Crystal record: SrPdP (I41md)

The starting structure is a calculated one from the Alexandria database (agm002305868).

Structure relaxed by r2SCAN in our DFT code. Also run on that structure: the hybrid HSE06 (our DFT code). Relaxed separately: PBEsol (our DFT code) and the machine-learned potential PET-OMAD-S.

Computing times, on virtual CPUs of a shared AMD EPYC server
Method | k-points | One run
r2SCAN (our DFT code) | 8×8×8 | 57 s on 1 CPU
r2SCAN (VASP) | 8×8×8 | not given
PBEsol (our DFT code) | 8×8×8 | 34 s on 1 CPU
MS1 (VASP) | 8×8×8 | not given
r2SCAN+SOC (our DFT code) | 8×8×8 | 2.1 min on 1 CPU
HSE06 (our DFT code) | 8×8×8 | 57 s on 8 CPUs
PET-OMAD-S | n/a | under 1 s on 1 CPU
PBEsol+DMFT (w2dynamics) | 8×8×8 | not given
One run is the wall time to compute the 6-atom cell from scratch, at fixed geometry with those k-points, plus any analysis of its bands, orbitals and charges, which differs between methods. DMFT's k-points and times are for primitive cells, which can have fewer atoms, and one run covers its bands and all the iterations of its loop.

The formation energy's elemental references include orthorhombic P. HSE06 tends to make a metal's bands too wide and its moments too large, so a GGA is often nearer to measurement. The density of states is a broadened average over interpolated bands, and can be 20% or more from the value at the Fermi level itself.

Formation energy (eV/atom): r2SCAN gives −1.110, PBEsol gives −1.027, PET-OMAD-S gives −1.022
Volume per atom (Å³): r2SCAN gives 21.69, PBEsol gives 21.03, PET-OMAD-S gives 21.13
Bulk modulus (GPa): PBEsol gives 86, PET-OMAD-S gives 82
Density of states at E_F (states/eV per atom): r2SCAN gives 0.42, HSE06 gives 0.35, PBEsol gives 0.43
Shear modulus (GPa): PBEsol gives 37, PET-OMAD-S gives 38
Debye temperature from elasticity (K): PBEsol gives 303, PET-OMAD-S gives 306
Highest phonon at Γ (cm⁻¹): PBEsol gives 314, PET-OMAD-S gives 327

It has no band gap in r2SCAN, and the states at the Fermi level are mainly P p and Pd d. It has none in HSE06 either. Dynamical mean-field theory (PBEsol+DMFT in w2dynamics; U = 5.1 eV and J = 0.7 eV on Pd d; a static U of 2 eV on P p) describes the paramagnet at 600 K. Such results depend on U and J, and some true Mott insulators stay metals. The paramagnet is a Fermi liquid. It has a mass enhancement of 1.0 and no large unscreened d moment.

At 0 K, PBEsol finds no imaginary vibration at the zone centre.

The crystal is tetragonal (I41md). Its primitive cell in POSCAR format:
SrPdP
1.0
-4.2476 0 0
0 4.2476 0
2.1238 -2.1238 -7.2119
P Sr Pd
2 2 2
Direct
0.4171 0.4171 0.8342
0.1671 0.6671 0.3342
0 0 0
0.75 0.25 0.5
0.5844 0.5844 0.1688
0.3344 0.8344 0.6688